Computed properties of HfFe4Ge6 (I-42m)

The starting structure is a calculated one from the Alexandria database (agm002336867).

How was it computed?
The geometry is from r2SCAN (our DFT code, 500 eV cutoff) under symmetry constraints. Single-point runs followed with the hybrid HSE06 (our DFT code). Values from PBEsol (our DFT code) and the machine-learned potential PET-OMat-S follow a separate relaxation.

Computing times, on virtual CPUs of a shared AMD EPYC server
Method | k-points | One run
r2SCAN (our DFT code) | 6×6×6 | 86 s on 1 CPU
r2SCAN (VASP) | 6×6×6 | not given
PBEsol (our DFT code) | 6×6×6 | 50 s on 1 CPU
r2SCAN+rVV10 (our DFT code) | 6×6×6 | 50 s on 1 CPU
HISS (our DFT code) | 3×3×3 | 1.9 min on 1 CPU
HSE06 (our DFT code) | 3×3×3 | 1.8 min on 1 CPU
HSE06 (VASP) | 3×3×3 | not given
PET-OMat-S | n/a | under 1 s on 1 CPU
One run is the wall time to compute the 11-atom cell from scratch, at fixed geometry with those k-points, plus any analysis of its bands, orbitals and charges, which differs between methods. Semilocal runs correct the energies, forces and stresses of HISS (our DFT code), HSE06 (our DFT code) and HSE06 (VASP) for a coarse k-mesh, and a single run's time leaves them out.

The properties listed below are for a state with no moment on Fe. The HSE06 k-mesh is coarse, which can put its gap about 0.1 eV off.

Where are the atoms?
data_HfFe4Ge6
_symmetry_space_group_name_H-M 'I-42m'
_symmetry_Int_Tables_number 121
_cell_length_a 6.071
_cell_length_b 6.071
_cell_length_c 8.653
_cell_angle_alpha 90
_cell_angle_beta 90
_cell_angle_gamma 90
loop_
_atom_site_label
_atom_site_fract_x
_atom_site_fract_y
_atom_site_fract_z
Fe1 0.3255 0.3255 0.0787
Ge1 0 0.5 0
Ge2 0.1763 0.1763 0.2941
Hf1 0 0 0

What does the calculation predict?
Property | r2SCAN | HSE06 | PBEsol | PET-OMat-S
Band gap (eV) | 0.35 | 0.71 | 0.32 | n/a
Formation energy (eV/atom) | −0.025 | n/a | −0.343 | −0.200
Volume per atom (Å³) | 14.50 | n/a | 14.37 | 14.95
Bulk modulus (GPa) | n/a | n/a | 169 | 149
Harmonic-mean electron mass (m_e) | 0.981 | 0.931 | 0.954 | n/a
Harmonic-mean hole mass (m_e) | n/a | 1.05 | n/a | n/a
Shear modulus (GPa) | n/a | n/a | 101 | 85
Debye temperature from elasticity (K) | n/a | n/a | 460 | 425
Highest TO phonon at Γ (cm⁻¹) | n/a | n/a | 391 | 372

In r2SCAN the gap is indirect; the valence edge is mainly Fe d; the conduction edge is mainly Fe d.

What is known of its stability?
At 0 K, PBEsol finds no imaginary vibration at the zone centre.